Relaxed structures: AlBN2

In AlBN2, every B atom was replaced by Ga or In. Each began in the structure of AlBN2, and the atoms and the lattice relaxed within its symmetry.

AlBN2 (Pmc21), relaxed in vdW-DF3-opt2 (Quantum ESPRESSO):
{"group": "Pmc2_1", "cell": {"a": 2.833, "b": 5.03, "c": 4.578}, "sites": [["Al", "2b", 0.5, 0.1784, 0.9927], ["B", "2a", 0, 0.35, 0.5035], ["N", "2a", 0, 0.3738, 0.8478], ["N", "2b", 0.5, 0.1904, 0.406]]}

AlBN2 (Pmc21), relaxed in LDA (GPAW):
{"group": "Pmc2_1", "cell": {"a": 2.797, "b": 4.984, "c": 4.528}, "sites": [["Al", "2b", 0.5, 0.1781, 0.9926], ["B", "2a", 0, 0.3497, 0.5033], ["N", "2a", 0, 0.3751, 0.847], ["N", "2b", 0.5, 0.1913, 0.4071]]}

AlGaN2 (Pmc21), relaxed in vdW-DF3-opt2 (Quantum ESPRESSO):
{"group": "Pmc2_1", "cell": {"a": 3.161, "b": 5.464, "c": 5.126}, "sites": [["Al", "2b", 0.5, 0.1662, 0.9981], ["Ga", "2a", 0, 0.3319, 0.499], ["N", "2a", 0, 0.3268, 0.8831], ["N", "2b", 0.5, 0.1597, 0.3698]]}

AlInN2 (Pmc21), relaxed in r2SCAN (VASP):
{"group": "Pmc2_1", "cell": {"a": 3.294, "b": 5.773, "c": 5.374}, "sites": [["Al", "2b", 0.5, 0.1605, 0.9993], ["In", "2a", 0, 0.3238, 0.4976], ["N", "2a", 0, 0.3104, 0.9043], ["N", "2b", 0.5, 0.1337, 0.3489]]}

AlInN2 (Pmc21), relaxed in vdW-DF3-opt2 (Quantum ESPRESSO):
{"group": "Pmc2_1", "cell": {"a": 3.31, "b": 5.796, "c": 5.413}, "sites": [["Al", "2b", 0.5, 0.1609, 0.9992], ["In", "2a", 0, 0.3244, 0.4984], ["N", "2a", 0, 0.3104, 0.9034], ["N", "2b", 0.5, 0.1345, 0.349]]}
